Relaxed structures: BaCaTi2O6

In BaCaTi2O6, every Ti atom was replaced by Zr or Hf. Each began in the structure of BaCaTi2O6, and the atoms and the lattice relaxed within its symmetry.

BaCaTi2O6 (Fm-3m), unstable to distortion according to a learned potential, relaxed in PBEsol+U (our DFT code):
{"group": "Fm-3m", "cell": {"a": 7.842}, "sites": [["Ba", "4a", 0, 0, 0], ["Ca", "4b", 0, 0, 0.5], ["O", "24d", 0, 0.25, 0.25], ["Ti", "8c", 0.25, 0.25, 0.25]]}

BaCaZr2O6 (Fm-3m), unstable to distortion according to a learned potential, relaxed in r2SCAN (our DFT code):
{"group": "Fm-3m", "cell": {"a": 8.321}, "sites": [["Ba", "4a", 0, 0, 0], ["Ca", "4b", 0, 0, 0.5], ["O", "24d", 0, 0.25, 0.25], ["Zr", "8c", 0.25, 0.25, 0.25]]}

BaCaZr2O6 (Fm-3m), unstable to distortion according to a learned potential, relaxed in PBEsol+U (our DFT code):
{"group": "Fm-3m", "cell": {"a": 8.282}, "sites": [["Ba", "4a", 0, 0, 0], ["Ca", "4b", 0, 0, 0.5], ["O", "24d", 0, 0.25, 0.25], ["Zr", "8c", 0.25, 0.25, 0.25]]}

BaCaHf2O6 (Fm-3m), unstable to distortion according to a learned potential, relaxed in r2SCAN (our DFT code):
{"group": "Fm-3m", "cell": {"a": 8.264}, "sites": [["Ba", "4a", 0, 0, 0], ["Ca", "4b", 0, 0, 0.5], ["Hf", "8c", 0.25, 0.25, 0.25], ["O", "24d", 0, 0.25, 0.25]]}

BaCaHf2O6 (Fm-3m), unstable to distortion according to a learned potential, relaxed in PBEsol+U (our DFT code):
{"group": "Fm-3m", "cell": {"a": 8.235}, "sites": [["Ba", "4a", 0, 0, 0], ["Ca", "4b", 0, 0, 0.5], ["Hf", "8c", 0.25, 0.25, 0.25], ["O", "24d", 0, 0.25, 0.25]]}

BaCaHf2O6 (Fm-3m), held on the lattice of BaCaTi2O6, relaxed in r2SCAN (our DFT code):
{"group": "Fm-3m", "cell": {"a": 7.856}, "sites": [["Ba", "4a", 0, 0, 0], ["Ca", "4b", 0, 0, 0.5], ["Hf", "8c", 0.25, 0.25, 0.25], ["O", "24d", 0, 0.25, 0.25]]}

BaCaHf2O6 (Fm-3m), held on the lattice of BaCaTi2O6, relaxed in PBEsol (VASP):
{"group": "Fm-3m", "cell": {"a": 7.825}, "sites": [["Ba", "4a", 0, 0, 0], ["Ca", "4b", 0, 0, 0.5], ["Hf", "8c", 0.25, 0.25, 0.25], ["O", "24d", 0, 0.25, 0.25]]}

BaCaHf2O6 (Fm-3m), held on the lattice of BaCaTi2O6, relaxed in PBEsol+U (our DFT code):
{"group": "Fm-3m", "cell": {"a": 7.842}, "sites": [["Ba", "4a", 0, 0, 0], ["Ca", "4b", 0, 0, 0.5], ["Hf", "8c", 0.25, 0.25, 0.25], ["O", "24d", 0, 0.25, 0.25]]}
